Y2GeCl2 (P-3m1)

The starting structure is a calculated one from the Open Quantum Materials Database.

The geometry is from HSE06+D3 (VASP, 500 eV cutoff) under symmetry constraints. Single-point runs followed with mBEEF (VASP). Values from r2SCAN+D3(BJ) (our DFT code) and r2SCAN+rVV10 (our DFT code) follow a separate relaxation.

Computing times, on virtual CPUs of a shared AMD EPYC server
Method | k-points | One run
HSE06+D3 (VASP) | 7×7×3 | not given
r2SCAN+D3(BJ) (our DFT code) | 11×11×4 | 30 s on 1 CPU
r2SCAN+rVV10 (our DFT code) | 11×11×4 | 17 s on 1 CPU
mBEEF (VASP) | 11×11×4 | not given
One run is the wall time to compute the 5-atom cell from scratch, at fixed geometry with those k-points, plus any analysis of its bands, orbitals and charges, which differs between methods. Semilocal runs correct the energies, forces and stresses of HSE06+D3 (VASP) for a coarse k-mesh, and a single run's time leaves them out.

HSE06+D3 (VASP): In tests on layered crystals, this functional mostly had a layer's own lattice within 1%, but put the layers 2 to 3% too far apart. mBEEF is a meta-GGA that was fitted to molecules, solids and adsorption together. mBEEF typically makes a semiconductor's gap 0.5 eV too narrow.

The crystal is trigonal (P-3m1). Its primitive cell in extended XYZ format, in Å:
5
Lattice="4.0674 0 0 -2.0337 3.5225 0 0 0 9.3719" pbc="T T T"
Cl 0 2.348 6.219
Cl 2.034 1.174 3.153
Ge 0 0 0
Y 0 2.348 1.606
Y 2.034 1.174 7.766

At 0 K, rVV10 in our DFT code finds no imaginary vibration at the zone centre.

Property | Method and value
Band gap (eV) | HSE06+D3 gives 0.49, r2SCAN+D3(BJ) gives 0.26, r2SCAN+rVV10 gives 0.23, mBEEF gives 0.32
Formation energy (eV/atom) | r2SCAN+D3(BJ) gives −1.976, r2SCAN+rVV10 gives −1.976
Volume per atom (Å³) | HSE06+D3 gives 26.85, r2SCAN+D3(BJ) gives 26.22, r2SCAN+rVV10 gives 26.20

In HSE06+D3 the gap is indirect; the valence edge is mainly Y d and Ge p.